Relaxed structures: HfZrO4

The amount of N in HfZrO4 was varied, by putting it in place of one O atom (10-fold site) in cells of 48, 24 and 12 atoms. In each cell the atoms and the lattice relaxed.

N substituting for O (10-fold site) in HfZrO4 (P-4m2), 3.12% N, spin-polarized, relaxed in LDA (VASP):
{"group": "Fmm2", "cell": {"a": 14.193, "b": 14.264, "c": 10.159}, "sites": [["Hf", "8d", 0.124, 0, 0.626], ["Hf", "8d", 0.1294, 0, 0.1274], ["Hf", "16e", 0.1253, 0.2485, 0.6243], ["N", "4a", 0, 0, 0.2729], ["O", "4a", 0, 0, 0.0351], ["O", "4a", 0, 0, 0.5212], ["O", "4a", 0, 0, 0.7745], ["O", "8b", 0.25, 0.25, 0.021], ["O", "8b", 0.25, 0.25, 0.2697], ["O", "8c", 0, 0.2449, 0.0225], ["O", "8c", 0, 0.2476, 0.7687], ["O", "8d", 0.2463, 0, 0.5213], ["O", "8d", 0.2488, 0, 0.2701], ["O", "16e", 0.1236, 0.1276, 0.48], ["O", "16e", 0.1257, 0.1245, 0.7273], ["O", "16e", 0.1263, 0.1217, 0.979], ["O", "16e", 0.1268, 0.1271, 0.2262], ["Zr", "8c", 0, 0.1257, 0.878], ["Zr", "8c", 0, 0.127, 0.3704], ["Zr", "16e", 0.2487, 0.1254, 0.3747]]}

N substituting for O (10-fold site) in HfZrO4 (P-4m2), 6.25% N, spin-polarized, relaxed in LDA (VASP):
24
Lattice="0 7.1042 0 -7.1676 0 0 3.5838 3.5521 5.0617" pbc="T T T"
Zr -3.58 7.104 0.008
Zr -0.004 7.104 0.008
O -3.598 1.776 1.059
O 0.014 1.776 1.059
O -3.598 5.328 1.059
O 0.014 5.328 1.059
O -5.376 3.552 1.48
O -1.792 3.552 1.468
O -1.792 7.104 1.468
O -5.376 7.104 1.591
Hf -1.792 1.774 2.515
Hf -1.792 5.33 2.515
Hf 1.792 1.813 2.565
Hf 1.792 5.291 2.565
O -3.56 5.287 3.557
O -0.024 5.287 3.557
O -3.56 8.922 3.557
O -0.024 8.922 3.557
O -1.792 3.552 4.042
O 1.792 3.552 4.002
O -1.792 7.104 3.951
N 1.792 7.104 4.032
Zr -3.557 7.104 5.033
Zr -0.027 7.104 5.033

N substituting for O (10-fold site) in HfZrO4 (P-4m2), 12.5% N, spin-polarized, relaxed in LDA (VASP):
12
Lattice="-3.3789 3.8286 0.0197 -3.3789 -3.8286 -0.0197 3.3789 0.0286 5.0947" pbc="T T T"
Zr -3.353 -3.589 0.066
Zr -3.381 0.239 0.085
O -3.354 -1.708 1.017
O -3.38 2.12 1.037
O -5.056 0.197 1.594
O -1.678 0.182 1.563
Hf -1.678 2.122 2.447
Hf -1.678 -1.685 2.489
O 0.007 -2.341 3.459
O 0.017 1.488 3.479
N 1.701 -0.396 4.106
O -1.678 -0.432 4.177
